Relaxed structures: MgCuSb

Films of MgCuSb with (10-10) faces were cut to different thicknesses. Each has the bulk's composition, and bare surfaces. Indices refer to the conventional cell of the ordered crystal (P63mc). The in-plane lattice was held at the bulk's, and all atoms relaxed.

MgCuSb (P63mc), relaxed in PBEsol:
{"group": "P6_3mc", "cell": {"a": 4.319, "c": 7.135}, "sites": [["Cu", "2b", "1/3", "2/3", 0.1415], ["Mg", "2a", 0, 0, 0.0024], ["Sb", "2b", "1/3", "2/3", 0.7672]]}

The (10-10) surface of MgCuSb (P63mc), 3.7 Å film, relaxed in r2SCAN:
6
Lattice="4.3381 0 0 0 7.1813 0 0 0 15.4936" pbc="T T F"
Sb 4.337 4.403 6.024
Mg 2.168 0.81 7.725
Cu 4.337 2.607 7.746
Cu 4.337 6.197 7.748
Mg 2.168 4.401 7.769
Sb 4.337 0.812 9.47

The (10-10) surface of MgCuSb (P63mc), 3.7 Å film, relaxed in PBEsol:
6
Lattice="4.3191 0 0 0 7.1351 0 0 0 15.4936" pbc="T T F"
Sb 4.318 4.374 6.023
Mg 2.158 0.806 7.69
Cu 4.318 2.59 7.746
Cu 4.318 6.157 7.747
Mg 2.158 4.373 7.804
Sb 4.318 0.806 9.47

The (10-10) surface of MgCuSb (P63mc), 7.5 Å film, relaxed in r2SCAN:
12
Lattice="4.3381 0 0 0 7.1813 0 0 0 19.2328" pbc="T T F"
Sb 4.334 5.322 6.396
Cu 4.334 2.877 6.738
Mg 2.166 6.915 7.715
Mg 2.165 3.864 7.868
Sb 4.336 1.491 8.781
Cu 4.336 5.942 9.02
Cu 2.167 2.351 10.213
Sb 2.167 5.082 10.452
Mg 0 0.273 11.364
Mg 4.337 3.325 11.518
Cu 2.169 6.468 12.495
Sb 2.169 1.731 12.837

The (10-10) surface of MgCuSb (P63mc), 7.5 Å film, relaxed in PBEsol:
12
Lattice="4.3191 0 0 0 7.1351 0 0 0 19.2328" pbc="T T F"
Sb 4.316 5.299 6.397
Cu 4.315 2.853 6.74
Mg 2.157 6.905 7.704
Mg 2.156 3.803 7.877
Sb 4.317 1.497 8.803
Cu 4.317 5.885 9.003
Cu 2.158 2.317 10.23
Sb 2.158 5.065 10.43
Mg 0 0.235 11.356
Mg 4.318 3.338 11.529
Cu 2.159 6.421 12.493
Sb 2.159 1.731 12.836

The (10-10) surface of MgCuSb (P63mc), 11.2 Å film, relaxed in r2SCAN:
18
Lattice="4.3381 0 0 0 7.1813 0 0 0 22.972" pbc="T T F"
Sb 4.332 5.348 6.334
Cu 4.331 2.888 6.805
Mg 2.166 7.009 7.618
Mg 2.162 3.967 7.785
Sb 4.336 1.52 8.891
Cu 4.336 6.011 8.946
Cu 2.167 2.5 10.124
Sb 2.167 5.17 10.376
Mg 4.336 3.409 11.477
Mg 4.335 6.999 11.495
Sb 2.166 1.58 12.596
Cu 2.166 6.091 12.848
Cu 4.335 2.42 14.026
Sb 4.335 5.111 14.081
Mg 2.171 0.377 15.187
Mg 2.167 3.418 15.354
Cu 0.002 6.478 16.167
Sb 0.001 1.757 16.638

The (10-10) surface of MgCuSb (P63mc), 11.2 Å film, relaxed in PBEsol:
18
Lattice="4.3191 0 0 0 7.1351 0 0 0 22.972" pbc="T T F"
Sb 4.314 5.309 6.351
Cu 4.313 2.84 6.813
Mg 2.156 7.009 7.578
Mg 2.154 3.896 7.8
Sb 4.317 1.516 8.929
Cu 4.316 5.961 8.937
Cu 2.157 2.478 10.149
Sb 2.157 5.156 10.362
Mg 4.317 3.414 11.487
Mg 4.316 6.982 11.486
Sb 2.157 1.589 12.61
Cu 2.157 6.045 12.823
Cu 4.317 2.393 14.035
Sb 4.317 5.084 14.043
Mg 2.16 0.328 15.172
Mg 2.158 3.442 15.394
Cu 0.001 6.407 16.159
Sb 0 1.741 16.621

The (10-10) surface of MgCuSb (P63mc), 15.0 Å film, relaxed in r2SCAN:
24
Lattice="4.3381 0 0 0 7.1813 0 0 0 26.7113" pbc="T T F"
Sb 4.333 5.362 6.312
Cu 4.332 2.908 6.802
Mg 2.165 7.015 7.595
Mg 2.163 3.985 7.772
Sb 4.335 1.542 8.89
Cu 4.335 6.022 8.924
Cu 2.166 2.499 10.152
Sb 2.166 5.202 10.347
Mg 4.335 3.466 11.408
Mg 4.335 7.061 11.448
Sb 2.166 1.615 12.676
Cu 2.166 6.146 12.797
Cu 4.335 2.555 13.914
Sb 4.335 5.206 14.035
Mg 2.166 3.47 15.263
Mg 2.166 7.057 15.304
Sb 4.335 1.611 16.364
Cu 4.335 6.09 16.559
Cu 2.166 2.431 17.787
Sb 2.166 5.132 17.821
Mg 4.338 0.394 18.939
Mg 4.335 3.424 19.116
Cu 2.169 6.498 19.909
Sb 2.168 1.772 20.399

The (10-10) surface of MgCuSb (P63mc), 15.0 Å film, relaxed in PBEsol:
24
Lattice="4.3191 0 0 0 7.1351 0 0 0 26.7113" pbc="T T F"
Sb 4.314 5.323 6.334
Cu 4.313 2.857 6.81
Mg 2.155 7.026 7.56
Mg 2.154 3.901 7.796
Sb 4.315 1.539 8.933
Cu 4.315 5.967 8.916
Cu 2.156 2.473 10.183
Sb 2.156 5.186 10.339
Mg 4.316 3.466 11.43
Mg 4.316 7.037 11.443
Sb 2.156 1.613 12.695
Cu 2.156 6.095 12.78
Cu 4.316 2.528 13.931
Sb 4.316 5.18 14.016
Mg 2.156 3.469 15.268
Mg 2.157 7.033 15.281
Sb 4.316 1.619 16.372
Cu 4.316 6.041 16.528
Cu 2.157 2.399 17.795
Sb 2.157 5.107 17.779
Mg 4.318 0.333 18.915
Mg 4.317 3.459 19.151
Cu 2.159 6.425 19.901
Sb 2.158 1.755 20.378
